Relaxed structures: MgZnSi2N4

Biaxial strain was applied to MgZnSi2N4 in the (001) plane. Positive strain is tensile. Indices refer to the conventional cell of the ordered crystal (Pc). The atoms and the rest of the lattice relaxed, so that the only stress is the imposed one.

MgZnSi2N4 (Pc), -1% biaxial strain in the (001) plane, relaxed in PBE (VASP):
{"group": "Pc", "cell": {"a": 5.003, "b": 5.239, "c": 8.156, "beta": 127.75}, "sites": [["Mg", "2a", 0.6133, 0.3305, 0.6236], ["N", "2a", 0.0628, 0.3573, 0.654], ["N", "2a", 0.2503, 0.1432, 0.345], ["N", "2a", 0.4443, 0.299, 0.0972], ["N", "2a", 0.751, 0.196, 0.9045], ["Si", "2a", 0.1243, 0.3193, 0.1251], ["Si", "2a", 0.374, 0.1771, 0.8746], ["Zn", "2a", 0.8722, 0.1682, 0.3759]]}

MgZnSi2N4 (Pc), +1% biaxial strain in the (001) plane, relaxed in PBE (VASP):
{"group": "Pc", "cell": {"a": 5.104, "b": 5.345, "c": 8.144, "beta": 128.72}, "sites": [["Mg", "2a", 0.616, 0.3352, 0.6234], ["N", "2a", 0.0628, 0.362, 0.6537], ["N", "2a", 0.2511, 0.1386, 0.3458], ["N", "2a", 0.4417, 0.3007, 0.0977], ["N", "2a", 0.7472, 0.1942, 0.9038], ["Si", "2a", 0.1248, 0.3185, 0.1251], ["Si", "2a", 0.3745, 0.1774, 0.8746], ["Zn", "2a", 0.874, 0.1642, 0.3759]]}

MgZnSi2N4 (Pc), +2% biaxial strain in the (001) plane, relaxed in PBE (VASP):
{"group": "Pc", "cell": {"a": 5.155, "b": 5.398, "c": 8.144, "beta": 129.18}, "sites": [["Mg", "2a", 0.6169, 0.3373, 0.6233], ["N", "2a", 0.063, 0.3642, 0.6536], ["N", "2a", 0.2518, 0.1366, 0.3462], ["N", "2a", 0.4405, 0.3013, 0.0979], ["N", "2a", 0.7455, 0.1936, 0.9034], ["Si", "2a", 0.1251, 0.3179, 0.1251], ["Si", "2a", 0.3747, 0.1777, 0.8746], ["Zn", "2a", 0.8745, 0.1625, 0.3759]]}

MgZnSi2N4 (Pc), +2% biaxial strain in the (001) plane, other dimensions held, relaxed in PBE (VASP):
{"group": "Pc", "cell": {"a": 5.155, "b": 5.398, "c": 8.211, "beta": 128.79}, "sites": [["Mg", "2a", 0.6158, 0.3361, 0.6234], ["N", "2a", 0.0647, 0.3634, 0.6545], ["N", "2a", 0.2514, 0.1373, 0.3452], ["N", "2a", 0.44, 0.3, 0.097], ["N", "2a", 0.747, 0.1948, 0.9045], ["Si", "2a", 0.125, 0.3177, 0.1252], ["Si", "2a", 0.3746, 0.178, 0.8746], ["Zn", "2a", 0.8735, 0.163, 0.3756]]}
